LiZnPTeSe3 (P1)

LiZnPTeSe3 was modelled from LiZnPS4 (I-4) by replacing S by Te, then replacing 75% of the Te by Se in an ordered pattern.

Method
PBEsol: plane-wave DFT (GPAW), gave the structure
HSEsol: hybrid DFT (VASP), at the PBEsol geometry
PET-OMAD-S: machine-learned potential, relaxed for itself

Computing times, on virtual CPUs of a shared Intel Xeon server
Method | k-points | One run
PBEsol (GPAW) | 5×5×5 | 2.4 min on 2 CPUs
r2SCAN (VASP) | 5×5×5 | not given
HSEsol (VASP) | 3×3×3 | not given
PET-OMAD-S | n/a | under 1 s on 1 CPU
One run is the wall time to compute the 7-atom cell from scratch, at fixed geometry with those k-points, plus any analysis of its bands, orbitals and charges, which differs between methods.

Spin-orbit coupling is left out of the properties listed below, though the crystal holds Te. The formation energy's elemental references include orthorhombic P.

Structure
{"space_group": "P1 (No. 1)", "abc_angstrom": [6.055, 6.297, 6.326], "angles": [117.58, 118.39, 90.78], "sites": [["Li", "1a", 0.4978, 0.5091, 0.0498], ["P", "1a", 0.7573, 0.2399, 0.4912], ["Se", "1a", 0.0922, 0.1222, 0.717], ["Se", "1a", 0.4002, 0.924, 0.2635], ["Se", "1a", 0.8733, 0.3462, 0.2599], ["Te", "1a", 0.627, 0.6009, 0.7258], ["Zn", "1a", 0.0023, 0.0077, 0.9929]]}

Properties
Band gap (eV): PBEsol gives 1.09, HSEsol gives 1.92
Formation energy (eV/atom): PBEsol gives −0.401, PET-OMAD-S gives −0.406
Volume per atom (Å³): PBEsol gives 25.64, PET-OMAD-S gives 25.66
Bulk modulus (GPa): PET-OMAD-S gives 23

In PBEsol the gap is indirect; the valence edge is mainly Te p and Se p; the conduction edge is mainly Se p and P s.

Stability
At 0 K, PET-OMAD-S finds a vibration that is very soft or unstable. Its PBEsol energy of mixing from LiZnPTe4 and LiZnPSe4 in the I-4 structure is +4 meV/atom.